Relaxed structures: Ti2GaN

The amount of Pb in Ti2GaN was varied, by putting it in place of one Ti atom in cells of 32 and 8 atoms. In each cell the atoms and the lattice relaxed.

Ti2GaN (P63/mmc), relaxed in AM05 (VASP):
{"group": "P6_3/mmc", "cell": {"a": 2.976, "c": 13.2}, "sites": [["Ga", "2c", "1/3", "2/3", 0.25], ["N", "2a", 0, 0, 0], ["Ti", "4f", "1/3", "2/3", 0.5867]]}

Ti2GaN (P63/mmc), relaxed in r2SCAN+rVV10+SOC (our DFT code):
{"group": "P6_3/mmc", "cell": {"a": 2.99, "c": 13.22}, "sites": [["Ga", "2c", "1/3", "2/3", 0.25], ["N", "2a", 0, 0, 0], ["Ti", "4f", "1/3", "2/3", 0.5873]]}

Pb substituting for Ti in Ti2GaN (P63/mmc), 6.25% Pb, relaxed in r2SCAN (our DFT code):
{"group": "P3m1", "cell": {"a": 6.027, "c": 13.623}, "sites": [["Ga", "1a", 0, 0, 0.2474], ["Ga", "1c", "2/3", "1/3", 0.7499], ["Ga", "3d", 0.0074, 0.5037, 0.2464], ["Ga", "3d", 0.1894, 0.3788, 0.766], ["N", "1b", "1/3", "2/3", 0.0042], ["N", "1b", "1/3", "2/3", 0.4941], ["N", "3d", 0.3314, 0.1657, 0.0038], ["N", "3d", 0.3475, 0.1738, 0.4819], ["Pb", "1a", 0, 0, 0.6341], ["Ti", "1a", 0, 0, 0.9133], ["Ti", "1c", "2/3", "1/3", 0.0899], ["Ti", "1c", "2/3", "1/3", 0.4003], ["Ti", "3d", 0.166, 0.332, 0.4083], ["Ti", "3d", 0.166, 0.3321, 0.0874], ["Ti", "3d", 0.502, 0.0041, 0.921], ["Ti", "3d", 0.5038, 0.0076, 0.5741]]}

Pb substituting for Ti in Ti2GaN (P63/mmc), 6.25% Pb, relaxed in PBEsol (our DFT code):
{"group": "P3m1", "cell": {"a": 5.985, "c": 13.544}, "sites": [["Ga", "1a", 0, 0, 0.2474], ["Ga", "1c", "2/3", "1/3", 0.7497], ["Ga", "3d", 0.0056, 0.5028, 0.2465], ["Ga", "3d", 0.188, 0.376, 0.7659], ["N", "1b", "1/3", "2/3", 0.0041], ["N", "1b", "1/3", "2/3", 0.4938], ["N", "3d", 0.3315, 0.1657, 0.0037], ["N", "3d", 0.3451, 0.1726, 0.4832], ["Pb", "1a", 0, 0, 0.6309], ["Ti", "1a", 0, 0, 0.9147], ["Ti", "1c", "2/3", "1/3", 0.089], ["Ti", "1c", "2/3", "1/3", 0.4017], ["Ti", "3d", 0.1661, 0.3323, 0.0871], ["Ti", "3d", 0.1664, 0.3328, 0.4083], ["Ti", "3d", 0.5018, 0.0037, 0.9211], ["Ti", "3d", 0.5031, 0.0063, 0.5738]]}

Pb substituting for Ti in Ti2GaN (P63/mmc), 6.25% Pb, relaxed in r2SCAN+rVV10+SOC (our DFT code):
{"group": "P3m1", "cell": {"a": 6.008, "c": 13.587}, "sites": [["Ga", "1a", 0, 0, 0.2474], ["Ga", "1c", "2/3", "1/3", 0.75], ["Ga", "3d", 0.0073, 0.5036, 0.2464], ["Ga", "3d", 0.1895, 0.3789, 0.7656], ["N", "1b", "1/3", "2/3", 0.0041], ["N", "1b", "1/3", "2/3", 0.4941], ["N", "3d", 0.3314, 0.1657, 0.0037], ["N", "3d", 0.3472, 0.1736, 0.4821], ["Pb", "1a", 0, 0, 0.635], ["Ti", "1a", 0, 0, 0.9131], ["Ti", "1c", "2/3", "1/3", 0.0899], ["Ti", "1c", "2/3", "1/3", 0.4003], ["Ti", "3d", 0.166, 0.332, 0.4081], ["Ti", "3d", 0.1661, 0.3321, 0.0876], ["Ti", "3d", 0.502, 0.0041, 0.9205], ["Ti", "3d", 0.5038, 0.0075, 0.5747]]}

Pb substituting for Ti in Ti2GaN (P63/mmc), 6.25% Pb, relaxed in HSE06 (our DFT code):
{"group": "P3m1", "cell": {"a": 5.99, "c": 13.665}, "sites": [["Ga", "1a", 0, 0, 0.2476], ["Ga", "1c", "2/3", "1/3", 0.7498], ["Ga", "3d", 0.0065, 0.5032, 0.2463], ["Ga", "3d", 0.1875, 0.375, 0.7671], ["N", "1b", "1/3", "2/3", 0.0044], ["N", "1b", "1/3", "2/3", 0.4934], ["N", "3d", 0.3313, 0.1657, 0.0044], ["N", "3d", 0.3488, 0.1744, 0.4808], ["Pb", "1a", 0, 0, 0.6326], ["Ti", "1a", 0, 0, 0.9149], ["Ti", "1c", "2/3", "1/3", 0.0895], ["Ti", "1c", "2/3", "1/3", 0.4], ["Ti", "3d", 0.166, 0.3319, 0.0872], ["Ti", "3d", 0.1662, 0.3325, 0.4089], ["Ti", "3d", 0.5021, 0.0042, 0.9219], ["Ti", "3d", 0.5037, 0.0074, 0.5727]]}

Pb substituting for Ti in Ti2GaN (P63/mmc), 25% Pb, relaxed in r2SCAN (our DFT code):
8
Lattice="3.1197 0 0 -1.5598 2.7017 0 0 0 14.8087" pbc="T T T"
N 0 0 0.175
Ti 1.56 0.901 1.268
Ga 0 1.801 3.402
Ti 1.56 0.901 5.658
N 0 0 6.335
Pb 0 1.801 9.307
Ga 1.56 0.901 11.796
Ti 0 1.801 13.89

Pb substituting for Ti in Ti2GaN (P63/mmc), 25% Pb, relaxed in PBEsol (our DFT code):
8
Lattice="3.0962 0 0 -1.5481 2.6814 0 0 0 14.5849" pbc="T T T"
N 0 0 0.171
Ti 1.548 0.894 1.253
Ga 0 1.788 3.378
Ti 1.548 0.894 5.607
N 0 0 6.309
Pb 0 1.788 9.072
Ga 1.548 0.894 11.582
Ti 0 1.788 13.674

Pb substituting for Ti in Ti2GaN (P63/mmc), 25% Pb, relaxed in AM05 (VASP):
8
Lattice="3.0947 0 0 -1.5474 2.6801 0 0 0 14.5945" pbc="T T T"
N 0 0 0.171
Ti 1.547 0.893 1.255
Ga 0 1.787 3.382
Ti 1.547 0.893 5.611
N 0 0 6.325
Pb 0 1.787 9.071
Ga 1.547 0.893 11.587
Ti 0 1.787 13.681

Pb substituting for Ti in Ti2GaN (P63/mmc), 25% Pb, relaxed in r2SCAN+rVV10+SOC (our DFT code):
8
Lattice="3.1045 0 0 -1.5522 2.6885 0 0 0 14.7416" pbc="T T T"
N 0 0 0.175
Ti 1.552 0.896 1.275
Ga 0 1.792 3.4
Ti 1.552 0.896 5.646
N 0 0 6.335
Pb 0 1.792 9.222
Ga 1.552 0.896 11.727
Ti 0 1.792 13.816

Pb substituting for Ti in Ti2GaN (P63/mmc), 25% Pb, relaxed in HSE06 (our DFT code):
8
Lattice="3.1111 0 0 -1.5556 2.6943 0 0 0 14.8884" pbc="T T T"
N 0 0 0.179
Ti 1.556 0.898 1.248
Ga 0 1.796 3.4
Ti 1.556 0.898 5.679
N 0 0 6.336
Pb 0 1.796 9.386
Ga 1.556 0.898 11.884
Ti 0 1.796 13.998
